Orthorhombic VNiSi from first principles

The starting structure is Materials Project mp-1095532.

VASP relaxed the atoms and the lattice in PBE, with PBE PAW potentials (Si, V_pv, Ni_pv), a 520 eV cutoff, Gaussian smearing of 0.1 eV and 5×8×4 k-points along the computed cell's own vectors. The spins are collinear and spin–orbit coupling is left out, so no moment has an orbital part. An atom's moment is the part within a sphere round it, so the atoms' moments needn't add up to the cell's.

Computing times, on virtual CPUs of a shared Intel Xeon server
Method | k-points | Work | Runs | Total CPU time
PBE (VASP) | 5×8×4 | 1 cell of 12 atoms, relaxed | 6 | 5.3 h
A total includes any relaxation, mostly from another method's geometry, and further runs for band edges, spin states, other properties or references, whose cells and meshes can differ.

The PBE formation energy is against the pure elements, each relaxed by the same method, and has no fitted corrections. In a test on known compounds, such values lay typically 0.05 eV per atom from measured enthalpies, and over 0.18 in one case of ten. It doesn't show whether the crystal is stable against other compounds.

The crystal is orthorhombic (Pnma). Its 12-atom cell in POSCAR format:
VNiSi
1.0
5.9854 0 0
0 3.5341 0
0 0 6.9286
Si V Ni
4 4 4
Direct
0.2701 0.25 0.3696
0.7701 0.25 0.1304
0.7299 0.75 0.6304
0.2299 0.75 0.8696
0.0268 0.25 0.6656
0.5268 0.25 0.8344
0.9732 0.75 0.3344
0.4732 0.75 0.1656
0.1467 0.25 0.0602
0.6467 0.25 0.4398
0.8533 0.75 0.9398
0.3533 0.75 0.5602

Spin moments in μB, in the same order of atoms:
PBE: 0.00 0.00 0.00 0.00 0.00 0.00 0.00 0.00 0.00 0.00 0.00 0.00

Net spin moment of the 12-atom cell: PBE gives 0.00 μB
Formation energy: PBE gives −0.587 eV/atom
Volume: PBE gives 12.21 Å³ per atom

In PBE the state given has no atom with a moment of 0.1 μB or more, and no gap or one of under 0.1 eV. Its spins started with sizes of 2.5 μB on V and 1.5 μB on Ni. The crystal was first relaxed from a start with parallel spins, and two other patterns of signs were then tried at that geometry. Both ended with much the same moments as the first. An order that wasn't tried may lie lower. The relaxation kept the symmetry of the atoms and their starting spins. Any distortions of under 0.02 Å were then averaged out.